CsCoMnF6 (Imma)

The starting structure is that of CsZnCoF6 (Imma), with Zn replaced by Mn.

Method
VASP relaxed the atoms and the lattice in PBE+U, with PBE PAW potentials (F, Mn_pv, Co, Cs_sv), a 520 eV cutoff, Gaussian smearing of 0.05 eV, U = 3.9 eV on Mn d, U = 3.32 eV on Co d and 4×4×4 k-points along the computed cell's own vectors. r2SCAN was run once at that geometry, with no U, from the same starting spins. The spins are collinear and spin–orbit coupling is left out, so no moment has an orbital part. An atom's moment is the part within a sphere round it, so the atoms' moments needn't add up to the cell's. In a test, such moments on V to Ni lay typically 0.2 to 0.4 μB from measured ordered moments. In a test, a search of spin orders like the one below ended with antiparallel spins for three in four known antiferromagnets, and with parallel ones for seven in eight ferromagnets.

Computing times, on virtual CPUs of a shared Intel Xeon server
Method | k-points | Work | Runs | Total CPU time
PBE+U (VASP) | 4×4×4 | 1 cell of 18 atoms, relaxed | 11 | 12 h
r2SCAN (VASP) | 4×4×4 | 1 cell of 18 atoms, fixed geometry | 1 | 2 h
A total includes any relaxation, mostly from another method's geometry, and further runs for band edges, spin states, other properties or references, whose cells and meshes can differ.

The PBE+U formation energy is against the pure elements, each relaxed by the same method but with no U on Mn or Co. It includes the fitted corrections of Wang et al. (2021) that the Materials Project uses: −0.462 eV for each F, −1.668 eV for each Mn and −1.638 eV for each Co. In a test on known compounds, such values lay typically 0.05 eV per atom from measured enthalpies, and over 0.18 in one case of ten. It doesn't show whether the crystal is stable against other compounds.

Structure
The crystal is orthorhombic (Imma). Its 18-atom cell in JSON:
{"lattice_angstrom": [[-3.8855, 3.6601, 5.2318], [3.8855, -3.6601, 5.2318], [3.8855, 3.6601, -5.2318]], "species": ["F", "F", "F", "F", "F", "F", "F", "F", "F", "F", "F", "F", "Mn", "Mn", "Co", "Co", "Cs", "Cs"], "fractional": [[0.8239, 0.5739, 0.25], [0.4205, 0.1705, 0.25], [0.8064, 0.1782, 0.2458], [0.4324, 0.5606, 0.2542], [0.8064, 0.5606, 0.6282], [0.4324, 0.1782, 0.8718], [0.1761, 0.4261, 0.75], [0.5795, 0.8295, 0.75], [0.1936, 0.8218, 0.7542], [0.5676, 0.4394, 0.7458], [0.1936, 0.4394, 0.3718], [0.5676, 0.8218, 0.1282], [0.5, 0.5, 0.5], [0.5, 0.0, 0.0], [0.5, 0.5, 0.0], [0.0, 0.5, 0.5], [0.8791, 0.1291, 0.75], [0.1209, 0.8709, 0.25]]}

Spin moments in μB, in the same order of atoms:
PBE+U: 0.06 0.09 0.01 0.01 0.01 0.01 0.06 0.09 0.01 0.01 0.01 0.01 3.89 3.89 2.77 2.77 0.00 0.00
r2SCAN: 0.07 0.11 0.03 0.03 0.03 0.03 0.07 0.11 0.03 0.03 0.03 0.03 3.83 3.83 2.72 2.72 0.00 0.00

Results
Net spin moment of the 18-atom cell: PBE+U gives 14.00 μB, r2SCAN gives 14.00 μB
Formation energy: PBE+U gives −2.766 eV/atom
Volume: PBE+U gives 16.53 Å³ per atom

In PBE+U the state given has parallel spins, and a gap at the computed k-points. Its spins started with sizes of 5 μB on Mn and 4 μB on Co. The crystal was first relaxed from a start with parallel spins, and two other patterns of signs were then tried at that geometry. The first state is the one given. The nearest other had antiparallel spins that don't cancel, with a net moment of 6.00 μB for this cell, and lay 5 meV per atom of Co or Mn above it. So small a difference leaves the true order open. The same was done from low starting moments on Co, which ended 128 meV per atom higher, with up to 0.9 μB on Co. The relaxation kept the symmetry of the atoms and their starting spins. Any distortions of under 0.02 Å were then averaged out.